Triclinic Cs4NaLi3Si2O8 from first principles

This crystal was derived from Cs2Li2TiO4 (P-1) by replacing Ti by Si, then replacing 25% of the Li by Na in an ordered pattern.

The geometry is from PBE (VASP, 520 eV cutoff). Single-point runs followed with TPSS (VASP). Values from the machine-learned potential MACE-MPA-0 follow a separate relaxation.

Computing times, on virtual CPUs of a shared server
Method | k-points | One run
PBE (VASP) | 4×4×3 | 5.8 min on 2 CPUs
TPSS (VASP) | 4×4×3 | 4.8 min on 6 CPUs
MACE-MPA-0 | n/a | under 1 s on 1 CPU
One run is the wall time to compute the 18-atom cell from scratch, at fixed geometry with those k-points, plus any analysis of its bands, orbitals and charges, which differs between methods.

The crystal is triclinic (P1). Its primitive cell in POSCAR format:
Cs4NaLi3Si2O8
1.0
1.2454 -0.192 5.4113
0.6558 -6.0214 -0.003
9.6784 -0.0906 -0.0378
Na Li O Si Cs
1 3 8 2 4
Direct
0.9558 0.1908 0.4331
0.0642 0.7632 0.5571
0.6825 0.5882 0.4171
0.3095 0.3981 0.5913
0.0114 0.5475 0.7139
0.9852 0.4736 0.2658
0.9071 0.8366 0.3981
0.0805 0.1391 0.6366
0.2643 0.8321 0.1478
0.7256 0.2182 0.874
0.3305 0.6134 0.4045
0.6563 0.3704 0.6046
0.1315 0.6885 0.2964
0.8594 0.3179 0.7118
0.4977 0.8579 0.7006
0.5368 0.1555 0.2662
0.7938 0.7434 0.0071
0.208 0.2656 0.9741

Band gap (eV): PBE gives 3.45, TPSS gives 3.73
Formation energy (eV/atom): PBE gives −2.130, MACE-MPA-0 gives −2.233
Volume per atom (Å³): PBE gives 17.52, MACE-MPA-0 gives 17.50
Bulk modulus (GPa): MACE-MPA-0 gives 34

In PBE the gap is nearly direct; the valence edge is mainly O p; the conduction edge is mainly Cs s and O s.

At 0 K, MACE-MPA-0 finds no imaginary vibration in a supercell of 72 atoms. Its PBE energy of mixing from Cs2Li2SiO4 and Cs2Na2SiO4 in the P-1 structure is +14 meV/atom.